Relaxed structures: LiRuIn2

In LiRuIn2, one In atom in 16 was replaced by Ge, Ag or Pb. All runs used one cell of 32 atoms, in which the atoms and the lattice relaxed.

Ge substituting for In in LiRuIn2 (Fm-3m), 1 in 16, relaxed in PBE (VASP):
{"group": "F-43m", "cell": {"a": 12.997}, "sites": [["Ge", "4a", 0, 0, 0], ["In", "4b", 0, 0, 0.5], ["In", "4c", 0.25, 0.25, 0.25], ["In", "4d", 0.25, 0.25, 0.75], ["In", "24f", 0, 0, 0.2532], ["In", "24g", 0.0024, 0.25, 0.75], ["Li", "16e", 0.1213, 0.1213, 0.1213], ["Li", "16e", 0.1245, 0.1245, 0.6245], ["Ru", "16e", 0.1162, 0.1162, 0.8838], ["Ru", "16e", 0.1261, 0.1261, 0.3739]]}

Ag substituting for In in LiRuIn2 (Fm-3m), 1 in 16, relaxed in PBE (VASP):
{"group": "F-43m", "cell": {"a": 13.022}, "sites": [["Ag", "4a", 0, 0, 0], ["In", "4b", 0, 0, 0.5], ["In", "4c", 0.25, 0.25, 0.25], ["In", "4d", 0.25, 0.25, 0.75], ["In", "24f", 0, 0, 0.2473], ["In", "24g", 0.0001, 0.25, 0.25], ["Li", "16e", 0.1224, 0.1224, 0.1224], ["Li", "16e", 0.1251, 0.1251, 0.6251], ["Ru", "16e", 0.1248, 0.1248, 0.3752], ["Ru", "16e", 0.1262, 0.1262, 0.8738]]}

Pb substituting for In in LiRuIn2 (Fm-3m), 1 in 16, relaxed in PBE (VASP):
{"group": "F-43m", "cell": {"a": 13.079}, "sites": [["In", "4b", 0, 0, 0.5], ["In", "4c", 0.25, 0.25, 0.25], ["In", "4d", 0.25, 0.25, 0.75], ["In", "24f", 0, 0, 0.2529], ["In", "24g", 0.0005, 0.25, 0.75], ["Li", "16e", 0.1256, 0.1256, 0.6256], ["Li", "16e", 0.1258, 0.1258, 0.1258], ["Pb", "4a", 0, 0, 0], ["Ru", "16e", 0.1247, 0.1247, 0.8753], ["Ru", "16e", 0.1254, 0.1254, 0.3746]]}
